Relaxed structures: Ge8SiC7

Hydrostatic pressure was applied to Ge8SiC7. The atoms and the lattice relaxed at each pressure.

Ge8SiC7 (P3m1), unstable to distortion according to a learned potential, relaxed in LDA (CP2K):
{"group": "P3m1", "cell": {"a": 2.888, "c": 28.494}, "sites": [["C", "1a", 0, 0, 0.3246], ["C", "1a", 0, 0, 0.4147], ["C", "1a", 0, 0, 0.7042], ["C", "1b", "1/3", "2/3", 0.0784], ["C", "1c", "2/3", "1/3", 0.3421], ["C", "1c", "2/3", "1/3", 0.3972], ["C", "1c", "2/3", "1/3", 0.9374], ["Ge", "1a", 0, 0, 0.051], ["Ge", "1a", 0, 0, 0.2537], ["Ge", "1a", 0, 0, 0.4857], ["Ge", "1a", 0, 0, 0.9647], ["Ge", "1b", "1/3", "2/3", 0.1473], ["Ge", "1b", "1/3", "2/3", 0.5865], ["Ge", "1b", "1/3", "2/3", 0.6755], ["Ge", "1c", "2/3", "1/3", 0.8687], ["Si", "1a", 0, 0, 0.7683]]}

Ge8SiC7 (P3m1), at 0.5 GPa, relaxed in r2SCAN+rVV10 (VASP):
{"group": "P3m1", "cell": {"a": 2.916, "c": 29.35}, "sites": [["C", "1a", 0, 0, 0.3262], ["C", "1a", 0, 0, 0.415], ["C", "1a", 0, 0, 0.703], ["C", "1b", "1/3", "2/3", 0.0772], ["C", "1c", "2/3", "1/3", 0.3438], ["C", "1c", "2/3", "1/3", 0.3975], ["C", "1c", "2/3", "1/3", 0.9382], ["Ge", "1a", 0, 0, 0.0498], ["Ge", "1a", 0, 0, 0.257], ["Ge", "1a", 0, 0, 0.4844], ["Ge", "1a", 0, 0, 0.9656], ["Ge", "1b", "1/3", "2/3", 0.1446], ["Ge", "1b", "1/3", "2/3", 0.5874], ["Ge", "1b", "1/3", "2/3", 0.6739], ["Ge", "1c", "2/3", "1/3", 0.871], ["Si", "1a", 0, 0, 0.7654]]}

Ge8SiC7 (P3m1), at 0.5 GPa, relaxed in rev-vdW-DF2 (VASP):
{"group": "P3m1", "cell": {"a": 2.931, "c": 29.372}, "sites": [["C", "1a", 0, 0, 0.3261], ["C", "1a", 0, 0, 0.4148], ["C", "1a", 0, 0, 0.7037], ["C", "1b", "1/3", "2/3", 0.0781], ["C", "1c", "2/3", "1/3", 0.3436], ["C", "1c", "2/3", "1/3", 0.3973], ["C", "1c", "2/3", "1/3", 0.9375], ["Ge", "1a", 0, 0, 0.0503], ["Ge", "1a", 0, 0, 0.2564], ["Ge", "1a", 0, 0, 0.4847], ["Ge", "1a", 0, 0, 0.9653], ["Ge", "1b", "1/3", "2/3", 0.1461], ["Ge", "1b", "1/3", "2/3", 0.5863], ["Ge", "1b", "1/3", "2/3", 0.6739], ["Ge", "1c", "2/3", "1/3", 0.8695], ["Si", "1a", 0, 0, 0.7664]]}

Ge8SiC7 (P3m1), at 0.5 GPa, relaxed in LDA (CP2K):
{"group": "P3m1", "cell": {"a": 2.884, "c": 28.401}, "sites": [["C", "1a", 0, 0, 0.3243], ["C", "1a", 0, 0, 0.4146], ["C", "1a", 0, 0, 0.7045], ["C", "1b", "1/3", "2/3", 0.0788], ["C", "1c", "2/3", "1/3", 0.3418], ["C", "1c", "2/3", "1/3", 0.3971], ["C", "1c", "2/3", "1/3", 0.9372], ["Ge", "1a", 0, 0, 0.0512], ["Ge", "1a", 0, 0, 0.2532], ["Ge", "1a", 0, 0, 0.4857], ["Ge", "1a", 0, 0, 0.9648], ["Ge", "1b", "1/3", "2/3", 0.1479], ["Ge", "1b", "1/3", "2/3", 0.5863], ["Ge", "1b", "1/3", "2/3", 0.6755], ["Ge", "1c", "2/3", "1/3", 0.8683], ["Si", "1a", 0, 0, 0.7688]]}

Ge8SiC7 (P3m1), at 1 GPa, relaxed in r2SCAN+rVV10 (VASP):
{"group": "P3m1", "cell": {"a": 2.912, "c": 29.211}, "sites": [["C", "1a", 0, 0, 0.3255], ["C", "1a", 0, 0, 0.4147], ["C", "1a", 0, 0, 0.7029], ["C", "1b", "1/3", "2/3", 0.0781], ["C", "1c", "2/3", "1/3", 0.3432], ["C", "1c", "2/3", "1/3", 0.3971], ["C", "1c", "2/3", "1/3", 0.9385], ["Ge", "1a", 0, 0, 0.0506], ["Ge", "1a", 0, 0, 0.256], ["Ge", "1a", 0, 0, 0.4844], ["Ge", "1a", 0, 0, 0.966], ["Ge", "1b", "1/3", "2/3", 0.1458], ["Ge", "1b", "1/3", "2/3", 0.5867], ["Ge", "1b", "1/3", "2/3", 0.6736], ["Ge", "1c", "2/3", "1/3", 0.871], ["Si", "1a", 0, 0, 0.7655]]}

Ge8SiC7 (P3m1), at 1 GPa, relaxed in rev-vdW-DF2 (VASP):
{"group": "P3m1", "cell": {"a": 2.926, "c": 29.242}, "sites": [["C", "1a", 0, 0, 0.3258], ["C", "1a", 0, 0, 0.4148], ["C", "1a", 0, 0, 0.7041], ["C", "1b", "1/3", "2/3", 0.0784], ["C", "1c", "2/3", "1/3", 0.3433], ["C", "1c", "2/3", "1/3", 0.3973], ["C", "1c", "2/3", "1/3", 0.9371], ["Ge", "1a", 0, 0, 0.0504], ["Ge", "1a", 0, 0, 0.2558], ["Ge", "1a", 0, 0, 0.485], ["Ge", "1a", 0, 0, 0.9651], ["Ge", "1b", "1/3", "2/3", 0.1467], ["Ge", "1b", "1/3", "2/3", 0.5862], ["Ge", "1b", "1/3", "2/3", 0.6741], ["Ge", "1c", "2/3", "1/3", 0.8689], ["Si", "1a", 0, 0, 0.7671]]}

Ge8SiC7 (P3m1), at 1 GPa, relaxed in LDA (CP2K):
{"group": "P3m1", "cell": {"a": 2.879, "c": 28.319}, "sites": [["C", "1a", 0, 0, 0.3241], ["C", "1a", 0, 0, 0.4146], ["C", "1a", 0, 0, 0.7047], ["C", "1b", "1/3", "2/3", 0.079], ["C", "1c", "2/3", "1/3", 0.3417], ["C", "1c", "2/3", "1/3", 0.3971], ["C", "1c", "2/3", "1/3", 0.937], ["Ge", "1a", 0, 0, 0.0513], ["Ge", "1a", 0, 0, 0.2529], ["Ge", "1a", 0, 0, 0.4859], ["Ge", "1a", 0, 0, 0.9647], ["Ge", "1b", "1/3", "2/3", 0.1483], ["Ge", "1b", "1/3", "2/3", 0.5862], ["Ge", "1b", "1/3", "2/3", 0.6755], ["Ge", "1c", "2/3", "1/3", 0.8679], ["Si", "1a", 0, 0, 0.7692]]}

Ge8SiC7 (P3m1), at 1.5 GPa, relaxed in r2SCAN+rVV10 (VASP):
{"group": "P3m1", "cell": {"a": 2.907, "c": 29.107}, "sites": [["C", "1a", 0, 0, 0.3253], ["C", "1a", 0, 0, 0.4147], ["C", "1a", 0, 0, 0.7031], ["C", "1b", "1/3", "2/3", 0.0785], ["C", "1c", "2/3", "1/3", 0.343], ["C", "1c", "2/3", "1/3", 0.3971], ["C", "1c", "2/3", "1/3", 0.9383], ["Ge", "1a", 0, 0, 0.0507], ["Ge", "1a", 0, 0, 0.2556], ["Ge", "1a", 0, 0, 0.4846], ["Ge", "1a", 0, 0, 0.966], ["Ge", "1b", "1/3", "2/3", 0.1464], ["Ge", "1b", "1/3", "2/3", 0.5866], ["Ge", "1b", "1/3", "2/3", 0.6736], ["Ge", "1c", "2/3", "1/3", 0.8705], ["Si", "1a", 0, 0, 0.766]]}

Ge8SiC7 (P3m1), at 1.5 GPa, relaxed in rev-vdW-DF2 (VASP):
{"group": "P3m1", "cell": {"a": 2.921, "c": 29.101}, "sites": [["C", "1a", 0, 0, 0.3253], ["C", "1a", 0, 0, 0.4146], ["C", "1a", 0, 0, 0.7044], ["C", "1b", "1/3", "2/3", 0.079], ["C", "1c", "2/3", "1/3", 0.3429], ["C", "1c", "2/3", "1/3", 0.3971], ["C", "1c", "2/3", "1/3", 0.937], ["Ge", "1a", 0, 0, 0.0508], ["Ge", "1a", 0, 0, 0.255], ["Ge", "1a", 0, 0, 0.4851], ["Ge", "1a", 0, 0, 0.9652], ["Ge", "1b", "1/3", "2/3", 0.1476], ["Ge", "1b", "1/3", "2/3", 0.586], ["Ge", "1b", "1/3", "2/3", 0.6742], ["Ge", "1c", "2/3", "1/3", 0.8684], ["Si", "1a", 0, 0, 0.7677]]}

Ge8SiC7 (P3m1), at 1.5 GPa, relaxed in LDA (CP2K):
{"group": "P3m1", "cell": {"a": 2.875, "c": 28.245}, "sites": [["C", "1a", 0, 0, 0.324], ["C", "1a", 0, 0, 0.4146], ["C", "1a", 0, 0, 0.705], ["C", "1b", "1/3", "2/3", 0.0792], ["C", "1c", "2/3", "1/3", 0.3415], ["C", "1c", "2/3", "1/3", 0.397], ["C", "1c", "2/3", "1/3", 0.9368], ["Ge", "1a", 0, 0, 0.0513], ["Ge", "1a", 0, 0, 0.2526], ["Ge", "1a", 0, 0, 0.4861], ["Ge", "1a", 0, 0, 0.9646], ["Ge", "1b", "1/3", "2/3", 0.1486], ["Ge", "1b", "1/3", "2/3", 0.5861], ["Ge", "1b", "1/3", "2/3", 0.6756], ["Ge", "1c", "2/3", "1/3", 0.8675], ["Si", "1a", 0, 0, 0.7696]]}

Ge8SiC7 (P3m1), at 2 GPa, relaxed in r2SCAN+rVV10 (VASP):
{"group": "P3m1", "cell": {"a": 2.903, "c": 28.984}, "sites": [["C", "1a", 0, 0, 0.3248], ["C", "1a", 0, 0, 0.4145], ["C", "1a", 0, 0, 0.7035], ["C", "1b", "1/3", "2/3", 0.0791], ["C", "1c", "2/3", "1/3", 0.3425], ["C", "1c", "2/3", "1/3", 0.3968], ["C", "1c", "2/3", "1/3", 0.9382], ["Ge", "1a", 0, 0, 0.0511], ["Ge", "1a", 0, 0, 0.2548], ["Ge", "1a", 0, 0, 0.4846], ["Ge", "1a", 0, 0, 0.9661], ["Ge", "1b", "1/3", "2/3", 0.1473], ["Ge", "1b", "1/3", "2/3", 0.5864], ["Ge", "1b", "1/3", "2/3", 0.6738], ["Ge", "1c", "2/3", "1/3", 0.8701], ["Si", "1a", 0, 0, 0.7666]]}

Ge8SiC7 (P3m1), at 2 GPa, relaxed in rev-vdW-DF2 (VASP):
{"group": "P3m1", "cell": {"a": 2.917, "c": 28.984}, "sites": [["C", "1a", 0, 0, 0.3251], ["C", "1a", 0, 0, 0.4146], ["C", "1a", 0, 0, 0.7047], ["C", "1b", "1/3", "2/3", 0.0792], ["C", "1c", "2/3", "1/3", 0.3426], ["C", "1c", "2/3", "1/3", 0.3971], ["C", "1c", "2/3", "1/3", 0.9366], ["Ge", "1a", 0, 0, 0.0508], ["Ge", "1a", 0, 0, 0.2545], ["Ge", "1a", 0, 0, 0.4853], ["Ge", "1a", 0, 0, 0.965], ["Ge", "1b", "1/3", "2/3", 0.1481], ["Ge", "1b", "1/3", "2/3", 0.5859], ["Ge", "1b", "1/3", "2/3", 0.6744], ["Ge", "1c", "2/3", "1/3", 0.8678], ["Si", "1a", 0, 0, 0.7683]]}

Ge8SiC7 (P3m1), at 2 GPa, relaxed in LDA (CP2K):
{"group": "P3m1", "cell": {"a": 2.871, "c": 28.178}, "sites": [["C", "1a", 0, 0, 0.3239], ["C", "1a", 0, 0, 0.4146], ["C", "1a", 0, 0, 0.7052], ["C", "1b", "1/3", "2/3", 0.0793], ["C", "1c", "2/3", "1/3", 0.3414], ["C", "1c", "2/3", "1/3", 0.3971], ["C", "1c", "2/3", "1/3", 0.9365], ["Ge", "1a", 0, 0, 0.0513], ["Ge", "1a", 0, 0, 0.2524], ["Ge", "1a", 0, 0, 0.4863], ["Ge", "1a", 0, 0, 0.9645], ["Ge", "1b", "1/3", "2/3", 0.1489], ["Ge", "1b", "1/3", "2/3", 0.586], ["Ge", "1b", "1/3", "2/3", 0.6756], ["Ge", "1c", "2/3", "1/3", 0.8672], ["Si", "1a", 0, 0, 0.7699]]}
